Relaxed structures: Fe3GaO6

In Fe3GaO6, every Ga atom was replaced by Al or In. Each began in the structure of Fe3GaO6, and the atoms and the lattice relaxed within its symmetry.

Fe3InO6 (R3), spin-polarized, relaxed in PBE (VASP):
{"group": "R3", "cell": {"a": 5.187, "c": 14.047}, "sites": [["Fe", "3a", 0, 0, 0.3547], ["Fe", "3a", 0, 0, 0.6426], ["Fe", "3a", 0, 0, 0.8575], ["In", "3a", 0, 0, 0.1392], ["O", "9b", 0.0208, 0.3445, 0.9192], ["O", "9b", 0.0577, 0.6983, 0.4161]]}

Fe3InO6 (R3), held on the lattice of Fe3GaO6, spin-polarized, relaxed in PBE (VASP):
{"group": "R3", "cell": {"a": 5.047, "c": 13.821}, "sites": [["Fe", "3a", 0, 0, 0.352], ["Fe", "3a", 0, 0, 0.643], ["Fe", "3a", 0, 0, 0.8568], ["In", "3a", 0, 0, 0.1376], ["O", "9b", 0.0229, 0.3448, 0.9198], ["O", "9b", 0.0619, 0.7028, 0.4171]]}
